Magnetic moments of LaMn5P3 (Cmcm)

The starting structure is that of LaCo5P3 (Cmcm), with Co replaced by Mn.

VASP relaxed the atoms and the lattice in PBE, with PBE PAW potentials (P, Mn_pv, La), a 520 eV cutoff, Gaussian smearing of 0.1 eV and 8×8×2 k-points along the computed cell's own vectors. The spins are collinear and spin–orbit coupling is left out, so no moment has an orbital part. An atom's moment is the part within a sphere round it, so the atoms' moments needn't add up to the cell's. In a test, such moments on V to Ni lay typically 0.2 to 0.4 μB from measured ordered moments. In a test, a search of spin orders like the one below ended with antiparallel spins for three in four known antiferromagnets, and with parallel ones for seven in eight ferromagnets.

Computing times, on virtual CPUs of a shared server
Method | k-points | Work | Runs | Total CPU time
PBE (VASP) | 8×8×2 | 1 cell of 18 atoms, relaxed | 17 | 24 h
A total includes any relaxation, mostly from another method's geometry, and further runs for band edges, spin states, other properties or references, whose cells and meshes can differ.

The PBE formation energy is against the pure elements, each relaxed by the same method, and has no fitted corrections. In a test on known compounds, such values lay typically 0.05 eV per atom from measured enthalpies, and over 0.18 in one case of ten. It doesn't show whether the crystal is stable against other compounds.

The crystal is orthorhombic (Cmcm). Its 18-atom cell in extended XYZ format, in Å:
18
Lattice="1.8426 -5.9867 0 1.8426 5.9867 0 0 0 11.5139" pbc="T T T"
P 1.843 -1.454 2.878
P 1.843 1.454 8.635
P 1.843 4.555 6.287
P 1.843 -4.555 5.227
P 1.843 -4.555 0.53
P 1.843 4.555 10.984
Mn 1.843 5.341 1.674
Mn 1.843 5.341 4.083
Mn 1.843 -2.3 5.056
Mn 1.843 2.3 6.458
Mn 1.843 2.3 10.813
Mn 1.843 -2.3 0.701
Mn 1.843 0 5.757
Mn 1.843 0 0
Mn 1.843 -5.341 7.431
Mn 1.843 -5.341 9.839
La 1.843 1.926 2.878
La 1.843 -1.926 8.635

Spin moments in μB, in the same order of atoms:
PBE: 0.00 0.00 −0.08 −0.08 0.08 0.08 −1.66 1.67 1.66 1.66 −1.66 −1.66 1.81 −1.81 1.67 −1.66 0.00 0.00

Property | Method and value
Net spin moment of the 18-atom cell | PBE gives 0.00 μB
Formation energy | PBE gives −0.701 eV/atom
Volume | PBE gives 14.11 Å³ per atom

In PBE the state given has antiparallel spins that cancel, and no gap or one of under 0.1 eV. Its spins started with sizes of 4 μB on some of the Mn. The crystal was first relaxed from a start with parallel spins, and two other patterns of signs were then tried at that geometry. The lower lay 9 meV per atom of Mn below the first state, so it was relaxed in its turn and is the one given. The first had parallel spins, with a net moment of 10.42 μB for this cell. So small a difference leaves the true order open. The relaxation kept the symmetry of the atoms and their starting spins. Any distortions of under 0.02 Å were then averaged out.